Relaxed structures: LaYAg2

Films of LaYAg2 with (110) faces were cut to different thicknesses. Each has the bulk's composition, and bare surfaces. The in-plane lattice was held at the bulk's, and all atoms relaxed.

LaYAg2 (P4/mmm), relaxed in PBEsol (GPAW):
{"group": "P4/mmm", "cell": {"a": 3.623, "c": 7.483}, "sites": [["Ag", "2h", 0.5, 0.5, 0.2776], ["La", "1a", 0, 0, 0], ["Y", "1b", 0, 0, 0.5]]}

The (110) surface of LaYAg2 (P4/mmm), 7.7 Å film, relaxed in r2SCAN (VASP):
12
Lattice="7.5141 0 0 0 5.2313 0 0 0 18.1326" pbc="T T F"
La 0 2.616 6.383
Y 3.757 2.616 6.528
Ag 2.029 0 6.65
Ag 5.485 0 6.65
La 0 0 9.066
Y 3.757 0 9.066
Ag 2.052 2.616 9.066
Ag 5.462 2.616 9.066
Ag 2.029 0 11.483
Ag 5.485 0 11.483
Y 3.757 2.616 11.605
La 0 2.616 11.75

The (110) surface of LaYAg2 (P4/mmm), 7.7 Å film, relaxed in PBEsol (GPAW):
12
Lattice="7.4826 0 0 0 5.124 0 0 0 18.1326" pbc="T T F"
La 0 2.562 6.469
Y 3.741 2.562 6.526
Ag 2.025 0 6.696
Ag 5.458 0 6.696
La 0 0 9.066
Y 3.741 0 9.066
Ag 2.079 2.562 9.066
Ag 5.403 2.562 9.066
Ag 2.025 0 11.436
Ag 5.458 0 11.436
Y 3.741 2.562 11.607
La 0 2.562 11.664

The (110) surface of LaYAg2 (P4/mmm), 10.3 Å film, relaxed in r2SCAN (VASP):
16
Lattice="7.5141 0 0 0 5.2313 0 0 0 20.6989" pbc="T T F"
La 0 2.616 6.315
Y 3.757 2.616 6.416
Ag 2.026 0 6.729
Ag 5.488 0 6.729
Ag 2.046 2.616 8.82
Ag 5.468 2.616 8.82
Y 3.757 0 9.148
La 0 0 9.189
La 0 2.616 11.51
Y 3.757 2.616 11.551
Ag 2.046 0 11.879
Ag 5.468 0 11.879
Ag 2.026 2.616 13.97
Ag 5.488 2.616 13.97
Y 3.757 0 14.283
La 0 0 14.383

The (110) surface of LaYAg2 (P4/mmm), 10.3 Å film, relaxed in PBEsol (GPAW):
16
Lattice="7.4826 0 0 0 5.124 0 0 0 20.6989" pbc="T T F"
La 0 2.562 6.416
Y 3.741 2.562 6.426
Ag 1.997 0 6.819
Ag 5.486 0 6.819
Ag 2.067 2.562 8.81
Ag 5.415 2.562 8.81
Y 3.741 0 9.162
La 0 0 9.305
La 0 2.562 11.394
Y 3.741 2.562 11.537
Ag 2.067 0 11.888
Ag 5.415 0 11.888
Ag 1.997 2.562 13.88
Ag 5.486 2.562 13.88
La 0 0 14.283
Y 3.741 0 14.273
